Relaxed structures: AgInSe2

In AgInSe2, one Ag atom in 7 was replaced by Co or Ni. All runs used one cell of 28 atoms, in which the atoms and the lattice relaxed.

Co substituting for Ag in AgInSe2 (R-3m), 1 in 7, relaxed in r2SCAN:
{"group": "R-3", "cell": {"a": 10.541, "c": 19.457}, "sites": [["Ag", "18f", 0.0442, 0.2336, 0.6656], ["Co", "3a", 0, 0, 0], ["In", "3b", 0, 0, 0.5], ["In", "18f", 0.0566, 0.235, 0.161], ["Se", "6c", 0, 0, 0.2492], ["Se", "18f", 0.0481, 0.2164, 0.9269], ["Se", "18f", 0.0542, 0.243, 0.4203]]}

Co substituting for Ag in AgInSe2 (R-3m), 1 in 7, relaxed in PBEsol:
{"group": "R-3", "cell": {"a": 10.425, "c": 19.155}, "sites": [["Ag", "18f", 0.047, 0.8108, 0.1657], ["Co", "3b", 0, 0, 0.5], ["In", "3a", 0, 0, 0], ["In", "18f", 0.0526, 0.8172, 0.663], ["Se", "6c", 0, 0, 0.2465], ["Se", "18f", 0.0442, 0.8309, 0.4288], ["Se", "18f", 0.0549, 0.8121, 0.9173]]}

Co substituting for Ag in AgInSe2 (R-3m), 1 in 7, relaxed in r2SCAN+rVV10:
{"group": "R-3", "cell": {"a": 10.477, "c": 19.293}, "sites": [["Ag", "18f", 0.0458, 0.8107, 0.1655], ["Co", "3b", 0, 0, 0.5], ["In", "3a", 0, 0, 0], ["In", "18f", 0.053, 0.8178, 0.6628], ["Se", "6c", 0, 0, 0.2495], ["Se", "18f", 0.0462, 0.8296, 0.426], ["Se", "18f", 0.0537, 0.8108, 0.9196]]}

Ni substituting for Ag in AgInSe2 (R-3m), 1 in 7, spin-polarized, relaxed in r2SCAN:
{"group": "R-3", "cell": {"a": 10.496, "c": 19.554}, "sites": [["Ag", "18f", 0.0467, 0.2366, 0.6659], ["In", "3b", 0, 0, 0.5], ["In", "18f", 0.0489, 0.2361, 0.165], ["Ni", "3a", 0, 0, 0], ["Se", "6c", 0, 0, 0.2483], ["Se", "18f", 0.0479, 0.2264, 0.9199], ["Se", "18f", 0.0518, 0.2415, 0.4203]]}

Ni substituting for Ag in AgInSe2 (R-3m), 1 in 7, spin-polarized, relaxed in PBEsol:
{"group": "R-3", "cell": {"a": 10.407, "c": 19.112}, "sites": [["Ag", "18f", 0.0488, 0.8102, 0.666], ["In", "3b", 0, 0, 0.5], ["In", "18f", 0.0461, 0.8096, 0.1663], ["Ni", "3a", 0, 0, 0], ["Se", "6c", 0, 0, 0.2529], ["Se", "18f", 0.0445, 0.8231, 0.9234], ["Se", "18f", 0.0522, 0.8108, 0.4169]]}

Ni substituting for Ag in AgInSe2 (R-3m), 1 in 7, spin-polarized, relaxed in r2SCAN+rVV10:
{"group": "R-3", "cell": {"a": 10.441, "c": 19.417}, "sites": [["Ag", "18f", 0.0472, 0.237, 0.6659], ["In", "3b", 0, 0, 0.5], ["In", "18f", 0.048, 0.2363, 0.1656], ["Ni", "3a", 0, 0, 0], ["Se", "6c", 0, 0, 0.2491], ["Se", "18f", 0.0472, 0.2262, 0.92], ["Se", "18f", 0.0513, 0.2415, 0.4197]]}
